Relaxed structures: ScBiO4

In ScBiO4, every Sc atom was replaced by V, Sb, La or Lu. Each began in the structure of ScBiO4, and the atoms and the lattice relaxed within its symmetry.

ScBiO4 (C2/c), relaxed in HSE06:
{"group": "C2/c", "cell": {"a": 7.058, "b": 10.915, "c": 5.06, "beta": 132.63}, "sites": [["Bi", "4e", 0, 0.3988, 0.25], ["O", "8f", 0.1897, 0.2851, 0.1797], ["O", "8f", 0.2447, 0.4635, 0.7759], ["Sc", "4e", 0, 0.148, 0.75]]}

VBiO4 (C2/c), relaxed in HSE06:
{"group": "C2/c", "cell": {"a": 7.226, "b": 11.634, "c": 5.109, "beta": 134.99}, "sites": [["Bi", "4e", 0, 0.3749, 0.75], ["O", "8f", 0.1375, 0.203, 0.636], ["O", "8f", 0.2483, 0.0472, 0.3611], ["V", "4e", 0, 0.1251, 0.25]]}

SbBiO4 (C2/c), relaxed in HSE06:
{"group": "C2/c", "cell": {"a": 7.112, "b": 11.058, "c": 5.017, "beta": 125.2}, "sites": [["Bi", "4e", 0, 0.3453, 0.75], ["O", "8f", 0.1503, 0.209, 0.1585], ["O", "8f", 0.2052, 0.038, 0.7154], ["Sb", "4e", 0, 0.0837, 0.25]]}

SbBiO4 (C2/c), relaxed in PBEsol:
{"group": "C2/c", "cell": {"a": 7.114, "b": 11.044, "c": 5.056, "beta": 125.94}, "sites": [["Bi", "4e", 0, 0.35, 0.75], ["O", "8f", 0.1539, 0.2114, 0.1635], ["O", "8f", 0.2111, 0.0366, 0.7206], ["Sb", "4e", 0, 0.0863, 0.25]]}

SbBiO4 (C2/c), relaxed in r2SCAN:
{"group": "C2/c", "cell": {"a": 7.124, "b": 11.053, "c": 5.034, "beta": 125.38}, "sites": [["Bi", "4e", 0, 0.3475, 0.75], ["O", "8f", 0.152, 0.2101, 0.1612], ["O", "8f", 0.2064, 0.038, 0.7172], ["Sb", "4e", 0, 0.0849, 0.25]]}

LuBiO4 (C2/c), held on the lattice of ScBiO4, relaxed in HSE06:
{"group": "C2/c", "cell": {"a": 7.055, "b": 10.91, "c": 5.061, "beta": 132.59}, "sites": [["Bi", "4e", 0, 0.3886, 0.25], ["Lu", "4e", 0, 0.1314, 0.75], ["O", "8f", 0.1887, 0.2795, 0.1813], ["O", "8f", 0.2476, 0.0271, 0.2695]]}

LuBiO4 (C2/c), held on the lattice of ScBiO4, relaxed in PBEsol:
{"group": "C2/c", "cell": {"a": 7.03, "b": 10.754, "c": 5.094, "beta": 132.48}, "sites": [["Bi", "4e", 0, 0.3881, 0.25], ["Lu", "4e", 0, 0.1307, 0.75], ["O", "8f", 0.1958, 0.2744, 0.1881], ["O", "8f", 0.2458, 0.0245, 0.2605]]}

LuBiO4 (C2/c), held on the lattice of ScBiO4, relaxed in r2SCAN:
{"group": "C2/c", "cell": {"a": 7.046, "b": 10.845, "c": 5.096, "beta": 132.41}, "sites": [["Bi", "4e", 0, 0.3894, 0.25], ["Lu", "4e", 0, 0.1314, 0.75], ["O", "8f", 0.1907, 0.2773, 0.1825], ["O", "8f", 0.2465, 0.0261, 0.2626]]}
